Relaxed structures: Pd2GeSi

A uniaxial stress strained Pd2GeSi along [010]. Positive strain is tensile. Indices refer to the conventional cell of the ordered crystal (P21/m). The atoms and the rest of the lattice relaxed, so that the only stress is the imposed one.

Pd2GeSi (P21/m), +0.75% uniaxial strain along [010], relaxed in PBE (VASP):
{"group": "P2_1/m", "cell": {"a": 5.721, "b": 3.53, "c": 6.281, "beta": 90.03}, "sites": [["Ge", "2e", 0.3179, 0.75, 0.9219], ["Pd", "2e", 0.0009, 0.75, 0.2046], ["Pd", "2e", 0.4921, 0.75, 0.3196], ["Si", "2e", 0.1831, 0.25, 0.4275]]}

Pd2GeSi (P21/m), +1.5% uniaxial strain along [010], relaxed in PBE (VASP):
{"group": "P2_1/m", "cell": {"a": 5.703, "b": 3.556, "c": 6.261, "beta": 90.05}, "sites": [["Ge", "2e", 0.318, 0.75, 0.9206], ["Pd", "2e", 0.0007, 0.75, 0.2044], ["Pd", "2e", 0.4922, 0.75, 0.3197], ["Si", "2e", 0.1829, 0.25, 0.4262]]}

Pd2GeSi (P21/m), +2.25% uniaxial strain along [010], relaxed in PBE (VASP):
{"group": "P2_1/m", "cell": {"a": 5.688, "b": 3.582, "c": 6.24, "beta": 90.07}, "sites": [["Ge", "2e", 0.3181, 0.75, 0.9193], ["Pd", "2e", 0.0004, 0.75, 0.2041], ["Pd", "2e", 0.4923, 0.75, 0.3198], ["Si", "2e", 0.1827, 0.25, 0.4249]]}

Pd2GeSi (P21/m), +2.25% uniaxial strain along [010], other dimensions held, relaxed in PBE (VASP):
{"group": "P2_1/m", "cell": {"a": 5.742, "b": 3.582, "c": 6.299, "beta": 90.03}, "sites": [["Ge", "2e", 0.3168, 0.75, 0.9202], ["Pd", "2e", 0.0021, 0.75, 0.2062], ["Pd", "2e", 0.4935, 0.75, 0.3194], ["Si", "2e", 0.1844, 0.25, 0.4259]]}
